Relaxed structures: ZrTiS4

In ZrTiS4, every Ti atom was replaced by Si or Hf. Each began in the structure of ZrTiS4, and the atoms and the lattice relaxed within its symmetry.

ZrSiS4 (R-3m), unstable to distortion according to a learned potential, relaxed in PBEsol (GPAW):
{"group": "R-3m", "cell": {"a": 4.536, "c": 17.372}, "sites": [["S", "6c", 0, 0, 0.1541], ["S", "6c", 0, 0, 0.3708], ["Si", "3b", 0, 0, 0.5], ["Zr", "3a", 0, 0, 0]]}

ZrHfS4 (R-3m), held on the lattice of ZrTiS4, relaxed in r2SCAN (VASP):
{"group": "R-3m", "cell": {"a": 4.65, "c": 17.366}, "sites": [["Hf", "3b", 0, 0, 0.5], ["S", "6c", 0, 0, 0.1461], ["S", "6c", 0, 0, 0.3565], ["Zr", "3a", 0, 0, 0]]}

ZrHfS4 (R-3m), held on the lattice of ZrTiS4, relaxed in PBEsol (GPAW):
{"group": "R-3m", "cell": {"a": 4.598, "c": 16.798}, "sites": [["Hf", "3b", 0, 0, 0.5], ["S", "6c", 0, 0, 0.1505], ["S", "6c", 0, 0, 0.3515], ["Zr", "3a", 0, 0, 0]]}
